Crystal record: Sc3Ti5C8 (R-3m)

This crystal was built from Sc3Ti5N8 (R-3m) by replacing N by C.

How was it computed?
We optimised the atoms and lattice with plane-wave r2SCAN in VASP, keeping the symmetry. For comparison we relaxed it with PBEsol (GPAW), the machine-learned potential PET-OMat-S and SOGGA (VASP).

Computing times, on virtual CPUs of a shared Intel Xeon server
Method | k-points | One run
r2SCAN (VASP) | 6×6×6 | not given
PBEsol (GPAW) | 6×6×6 | 6.6 min on 8 CPUs
SOGGA (VASP) | 6×6×6 | not given
PET-OMat-S | n/a | under 1 s on 1 CPU
One run is the wall time to compute the 16-atom cell from scratch, at fixed geometry with those k-points, plus any analysis of its bands, orbitals and charges, which differs between methods.

The formation energy's elemental references include diamond-cubic C. SOGGA is a GGA for solids, which keeps the gradient expansion to second order. The density of states is a broadened average over interpolated bands, and can be 20% or more from the value at the Fermi level itself.

What does the calculation predict?
Property | Method and value
Formation energy (eV/atom) | r2SCAN gives −0.776, PBEsol gives −0.650, PET-OMat-S gives −0.624
Volume per atom (Å³) | r2SCAN gives 11.06, PBEsol gives 10.74, PET-OMat-S gives 11.06, SOGGA gives 10.67
Bulk modulus (GPa) | PET-OMat-S gives 202
Density of states within 0.4 eV of E_F (states/eV per atom) | r2SCAN gives 0.36, PBEsol gives 0.36, SOGGA gives 0.36

It has no band gap in r2SCAN, and the states at the Fermi level are mainly C p and Ti d.

What is known of its stability?
At 0 K, PET-OMat-S finds no imaginary vibration at the zone centre.

Where are the atoms?
Trigonal, R-3m (No. 166, hexagonal axes), with a = 6.288 Å, c = 15.497 Å
C 6c (0, 0, 0.2570), 18h (0.1707, 0.3414, 0.0793)
Sc 9d (0, 1/2, 1/2)
Ti 3a (0, 0, 0), 3b (0, 0, 1/2), 9e (0, 1/2, 0)